Computed properties of SrCaPd4P4 (Cmmm)

SrCaPd4P4 was derived from SrPd2P2 (I4/mmm) by replacing 50% of the Sr by Ca in an ordered pattern.

Structure relaxed by PBEsol in the program VASP. Relaxed separately: the machine-learned potential PET-OMAD-S.

Computing times, on virtual CPUs of a shared Intel Xeon server
Method | k-points | One run
PBEsol (VASP) | 7×7×6 | 2.8 min on 1 CPU
LAK (VASP) | 7×7×6 | 4.7 min on 2 CPUs
PET-OMAD-S | n/a | under 1 s on 1 CPU
One run is the wall time to compute the 10-atom cell from scratch, at fixed geometry with those k-points, plus any analysis of its bands, orbitals and charges, which differs between methods.

The formation energy's elemental references include orthorhombic P. The thermal expansion is from quasi-harmonic theory to first order, for the perfect crystal. Against 85 measured crystals, PBEsol's mean coefficient was typically 8% off in insulators and 12% in metals, mostly too low, and one time in ten a quarter off or more. The phonons were computed in supercells, with k-meshes of their own and a smearing of 0.3 eV. The learned potential's expansion is only a rough guide: typically 10% off PBEsol's, and at times a third or more. A metal's electrons add a small part, which the learned potential leaves out. The heat capacity is that of harmonic phonons and any free electrons at the static lattice, with the work of expansion. Against 97 measured crystals, PBEsol's heat capacity was typically 1.5% off, and one time in ten 5% or more.

The crystal is orthorhombic (Cmmm). Its primitive cell in extended XYZ format, in Å:
10
Lattice="-2.083 -2.083 -4.8204 2.083 2.083 -4.8204 4.1693 -4.1693 0" pbc="T T T"
P 0 0 -3.72
P 2.085 -2.085 -8.532
P 2.085 -2.085 -1.109
P 0 0 -5.921
Ca 0 0 0
Sr 2.085 -2.085 -4.82
Pd 2.1 -4.183 -2.41
Pd 2.069 0.014 -2.41
Pd 4.183 -2.1 -2.41
Pd -0.014 -2.069 -2.41

At 0 K, PBEsol finds no imaginary vibration at the zone centre. Its PBEsol energy of mixing from SrPd2P2 and CaPd2P2 in the I4/mmm structure is +3 meV/atom.

Formation energy (eV/atom): PBEsol gives −0.902, PET-OMAD-S gives −0.908
Volume per atom (Å³): PBEsol gives 16.75, PET-OMAD-S gives 16.72
Mean linear thermal expansion coefficient at 300 K (10⁻⁶/K): PBEsol gives 14.7, PET-OMAD-S gives 15.1
Heat capacity at constant pressure at 300 K (J/(K·mol of atoms)): PBEsol gives 24.1, PET-OMAD-S gives 23.8

It has no band gap in PBEsol, and the states at the Fermi level are mainly Pd d and P p.